Relaxed structures: Tl2Pb2Se3

In Tl2Pb2Se3, one Tl atom in 8 was replaced by Cd or Hg. All runs used one cell of 28 atoms, in which the atoms and the lattice relaxed.

Tl2Pb2Se3 (P-1), relaxed in r2SCAN:
{"group": "P-1", "cell": {"a": 4.357, "b": 7.032, "c": 7.6, "alpha": 93.58, "beta": 106.59, "gamma": 90.3}, "sites": [["Pb", "2i", 0.3693, 0.1244, 0.7363], ["Se", "1a", 0, 0, 0], ["Se", "2i", 0.2703, 0.7661, 0.5454], ["Tl", "2i", 0.1149, 0.3979, 0.2216]]}

Cd substituting for Tl in Tl2Pb2Se3 (P-1), 1 in 8, relaxed in r2SCAN:
28
Lattice="-7.2283 -6.5314 -0.0157 -6.763 2.1522 -6.8755 7.7025 -2.2114 -6.9192" pbc="T T T"
Se 0.963 -0.11 -13.495
Pb -1.038 -2.247 -12.841
Se -3.258 -4.454 -12.075
Cd -4.621 -6.681 -11.195
Tl -4.943 -2.163 -11.021
Tl -0.701 0.037 -9.754
Tl -0.947 -4.383 -9.696
Se -2.845 -6.581 -8.698
Se -2.629 -2.105 -8.582
Se -9.916 -4.382 -8.468
Pb -4.83 -4.365 -7.899
Pb 2.363 -2.194 -7.88
Pb -4.733 -0.02 -7.741
Se -6.757 -6.493 -6.899
Se 0.427 -4.397 -6.932
Se -6.79 -2.187 -6.889
Pb -1.588 -6.572 -6.092
Pb -1.47 -2.249 -6.053
Pb -8.656 -4.363 -5.981
Se -3.596 -4.372 -5.377
Se 3.619 -2.186 -5.338
Se -3.591 -0.061 -5.182
Tl -5.331 -6.556 -4.155
Tl -5.385 -2.258 -4.125
Tl -1.441 -4.351 -2.798
Tl -1.411 -0.02 -2.662
Se -3.211 -2.195 -1.563
Pb -5.26 -4.391 -0.85

Cd substituting for Tl in Tl2Pb2Se3 (P-1), 1 in 8, relaxed in PBEsol:
28
Lattice="-7.1102 -6.4578 -0.0273 -6.675 2.1403 -6.676 7.5436 -2.163 -6.6494" pbc="T T T"
Se 0.899 -0.074 -13.075
Pb -1.083 -2.192 -12.336
Se -3.253 -4.377 -11.658
Cd -4.656 -6.557 -10.783
Tl -4.917 -2.106 -10.623
Tl -0.946 -4.328 -9.389
Tl -0.694 0.046 -9.444
Se -2.81 -6.486 -8.408
Se -9.749 -4.337 -8.252
Se -2.602 -2.074 -8.331
Pb -4.782 -4.287 -7.718
Pb 2.284 -2.144 -7.644
Pb -4.711 -0.008 -7.584
Se -6.672 -6.412 -6.657
Se 0.405 -4.335 -6.678
Se -6.696 -2.143 -6.684
Pb -1.579 -6.464 -5.8
Pb -1.475 -2.19 -5.781
Pb -8.565 -4.289 -5.724
Se -3.582 -4.298 -5.171
Se 3.535 -2.146 -5.094
Se -3.563 -0.027 -5.015
Tl -5.284 -6.455 -3.967
Tl -5.329 -2.194 -3.963
Tl -1.409 -4.301 -2.744
Tl -1.377 -0.032 -2.618
Se -3.157 -2.178 -1.542
Pb -5.18 -4.352 -0.915

Cd substituting for Tl in Tl2Pb2Se3 (P-1), 1 in 8, relaxed in HSE06 (doubtful):
28
Lattice="-7.2459 -6.5286 0.0208 -6.7243 2.1288 -6.9343 7.7778 -2.234 -7.1103" pbc="T T T"
Se -6.119 -6.645 -13.613
Pb -0.936 -2.302 -13.099
Se -3.091 -4.461 -12.326
Cd -4.368 -6.724 -11.421
Tl -4.839 -2.23 -11.23
Tl -0.736 0.02 -9.889
Tl -0.906 -4.394 -9.824
Se -2.889 -6.594 -8.91
Se -2.638 -2.135 -8.702
Se -9.914 -4.389 -8.527
Pb -4.801 -4.373 -7.954
Pb 2.406 -2.253 -8.022
Pb -4.684 -0.036 -7.781
Se 0.468 -4.439 -7.075
Se -6.72 -6.525 -7.003
Se -6.751 -2.189 -6.95
Pb -1.564 -6.607 -6.267
Pb -1.416 -2.282 -6.205
Pb -8.596 -4.403 -6.078
Se -3.532 -4.394 -5.468
Se 3.683 -2.211 -5.505
Se -3.473 -0.102 -5.263
Tl -5.283 -6.583 -4.258
Tl -5.33 -2.267 -4.194
Tl -1.45 -4.347 -2.803
Tl -1.416 -0.005 -2.607
Se -3.222 -2.176 -1.562
Pb -5.296 -4.406 -0.8

Hg substituting for Tl in Tl2Pb2Se3 (P-1), 1 in 8, relaxed in r2SCAN:
28
Lattice="-7.2352 -6.5373 -0.0319 -6.806 2.1776 -6.9464 7.6524 -2.1668 -6.8727" pbc="T T T"
Se 0.825 -0.03 -13.782
Pb -1.159 -2.192 -12.907
Se -3.283 -4.401 -12.141
Hg -5.099 -6.562 -11.116
Tl -4.981 -2.135 -11.067
Tl -0.986 -4.366 -9.694
Tl -0.812 0.034 -9.666
Se -2.748 -6.542 -8.561
Se -9.94 -4.379 -8.591
Se -2.677 -2.121 -8.611
Pb -4.851 -4.388 -7.907
Pb 2.388 -2.124 -7.819
Pb -4.845 -0.01 -7.805
Se -6.807 -2.181 -6.957
Se -6.776 -6.493 -6.923
Se 0.428 -4.351 -6.915
Pb -1.549 -6.52 -6.028
Pb -8.801 -4.335 -6.042
Pb -1.587 -2.16 -6.047
Se -3.63 -4.328 -5.373
Se 3.6 -2.156 -5.274
Se -3.652 0.012 -5.277
Tl -5.4 -2.177 -4.173
Tl -5.354 -6.502 -4.14
Tl -1.428 -4.358 -2.784
Tl -1.422 -0.032 -2.751
Se -3.193 -2.206 -1.617
Pb -5.284 -4.362 -0.857

Hg substituting for Tl in Tl2Pb2Se3 (P-1), 1 in 8, relaxed in PBEsol:
28
Lattice="-7.1322 -6.4587 -0.0457 -6.7356 2.1651 -6.7247 7.5022 -2.1111 -6.5701" pbc="T T T"
Se 0.738 0.005 -13.252
Pb -1.199 -2.127 -12.335
Se -3.331 -4.302 -11.623
Hg -5.074 -6.414 -10.664
Tl -4.996 -2.029 -10.63
Tl -0.986 -4.286 -9.36
Tl -0.824 0.042 -9.351
Se -2.723 -6.445 -8.28
Se -9.828 -4.324 -8.317
Se -2.676 -2.075 -8.324
Pb -4.811 -4.319 -7.744
Pb 2.315 -2.068 -7.592
Pb -4.808 0 -7.598
Se -6.722 -6.389 -6.665
Se -6.752 -2.149 -6.728
Se 0.385 -4.254 -6.639
Pb -8.695 -4.265 -5.755
Pb -1.558 -6.41 -5.723
Pb -1.586 -2.103 -5.75
Se -3.624 -4.257 -5.18
Se 3.507 -2.088 -5.026
Se -3.664 0.053 -5.04
Tl -5.357 -2.149 -3.996
Tl -5.321 -6.378 -3.946
Tl -1.418 -4.318 -2.725
Tl -1.373 -0.071 -2.699
Se -3.152 -2.192 -1.578
Pb -5.202 -4.327 -0.894

Hg substituting for Tl in Tl2Pb2Se3 (P-1), 1 in 8, relaxed in HSE06 (doubtful):
28
Lattice="-7.22 -6.5522 -0.0599 -6.7653 2.1239 -7.0034 7.682 -2.251 -7.0461" pbc="T T T"
Se 0.909 -0.157 -13.935
Pb -1.102 -2.351 -13.174
Se -3.193 -4.559 -12.379
Hg -4.914 -6.804 -11.425
Tl -4.9 -2.301 -11.289
Tl -0.965 -4.416 -9.854
Tl -0.78 0.004 -9.825
Se -2.76 -6.614 -8.768
Se -9.922 -4.424 -8.7
Se -2.664 -2.168 -8.745
Pb -4.805 -4.429 -7.977
Pb 2.407 -2.197 -7.948
Pb -4.769 -0.066 -7.859
Se -6.738 -6.575 -7.078
Se 0.454 -4.439 -7.08
Se -6.764 -2.236 -7.051
Pb -1.531 -6.62 -6.247
Pb -8.736 -4.413 -6.185
Pb -1.522 -2.255 -6.212
Se -3.57 -4.418 -5.473
Se 3.647 -2.251 -5.42
Se -3.556 -0.09 -5.345
Tl -5.307 -6.62 -4.302
Tl -5.356 -2.269 -4.268
Tl -1.434 -4.343 -2.823
Tl -1.437 -0.002 -2.703
Se -3.215 -2.191 -1.639
Pb -5.265 -4.37 -0.852
